Relaxed structures: IrSbAs

In IrSbAs, every Ir atom was replaced by Ni or Ru. Each began in the structure of IrSbAs, and the atoms and the lattice relaxed within its symmetry.

NiSbAs (P21/c), relaxed in PBEsol (VASP):
{"group": "P2_1/c", "cell": {"a": 6.147, "b": 6.029, "c": 6.169, "beta": 106.69}, "sites": [["As", "4e", 0.1394, 0.6428, 0.3634], ["Ni", "4e", 0.2331, 0.5111, 0.7424], ["Sb", "4e", 0.3509, 0.1324, 0.6477]]}

RuSbAs (P21/c), relaxed in PBEsol (VASP):
{"group": "P2_1/c", "cell": {"a": 6.349, "b": 6.309, "c": 6.377, "beta": 113.89}, "sites": [["As", "4e", 0.1507, 0.6452, 0.325], ["Ru", "4e", 0.2086, 0.5059, 0.6943], ["Sb", "4e", 0.3576, 0.1292, 0.6342]]}

NiSbAs (P21/c), held on the lattice of IrSbAs, relaxed in r2SCAN (VASP):
{"group": "P2_1/c", "cell": {"a": 6.383, "b": 6.346, "c": 6.445, "beta": 113.63}, "sites": [["As", "4e", 0.1468, 0.6378, 0.3441], ["Ni", "4e", 0.2244, 0.5111, 0.7267], ["Sb", "4e", 0.3456, 0.1309, 0.6423]]}

NiSbAs (P21/c), held on the lattice of IrSbAs, relaxed in PBEsol (VASP):
{"group": "P2_1/c", "cell": {"a": 6.354, "b": 6.321, "c": 6.421, "beta": 113.95}, "sites": [["As", "4e", 0.1473, 0.6404, 0.3365], ["Ni", "4e", 0.2156, 0.5122, 0.7131], ["Sb", "4e", 0.3466, 0.1344, 0.6333]]}
